Trigonal LuIn3O6 from first principles

LuIn3O6 was derived from ScIn3O6 (R3; itself made from In2O3 by substitution) by replacing Sc by Lu.

How was it computed?
VASP relaxed the cell in PBE, with PBE PAW potentials (O, In_d, Lu_3), a 520 eV cutoff, Gaussian smearing of 0.02 eV. That geometry also served for the hybrid PBE0 (VASP). A copy was also relaxed with the machine-learned potential SevenNet-0+D3(BJ).

Computing times, on virtual CPUs of a shared server
Method | k-points | One run
PBE (VASP) | 6×6×6 | 5.2 min on 1 CPU
PBE0 (VASP) | 3×3×3 | 4.2 min on 8 CPUs
SevenNet-0+D3(BJ) | n/a | under 1 s on 1 CPU
One run is the wall time to compute the 10-atom cell from scratch, at fixed geometry with those k-points, plus any analysis of its bands, orbitals and charges, which differs between methods.

The PBE0 k-mesh misses a band edge, which was reached by a step of 0.08 eV along the PBE bands. PBE (VASP): With the Lu_3 pseudopotential, Lu's bonds to O and F come out up to about 1% shorter than in all-electron runs with the same functional, and volumes up to 4% smaller.

Where are the atoms?
The crystal is trigonal (R3). Its primitive cell in POSCAR format:
LuIn3O6
1.0
2.7933 1.6127 4.9543
-2.7933 1.6127 4.9543
0 -3.2254 4.9543
O Lu In
6 1 3
Direct
0.0474 0.7479 0.4535
0.7479 0.4535 0.0474
0.4535 0.0474 0.7479
0.952 0.2511 0.5458
0.5458 0.952 0.2511
0.2511 0.5458 0.952
0.1433 0.1433 0.1433
0.6446 0.6446 0.6446
0.8574 0.8574 0.8574
0.3571 0.3571 0.3571

What is known of its stability?
At 0 K, SevenNet-0+D3(BJ) finds no imaginary vibration in a supercell of 80 atoms.

What does the calculation predict?
Property | Method and value
Band gap (eV) | PBE gives 1.79, PBE0 gives 3.97
Formation energy (eV/atom) | PBE gives −2.077, SevenNet-0+D3(BJ) gives −2.196
Volume per atom (Å³) | PBE gives 13.39, SevenNet-0+D3(BJ) gives 13.17
Bulk modulus (GPa) | SevenNet-0+D3(BJ) gives 156
Harmonic-mean electron mass (m_e) | PBE gives 0.228

In PBE the gap is indirect; the valence edge is mainly O p; the conduction edge is mainly In s and O s.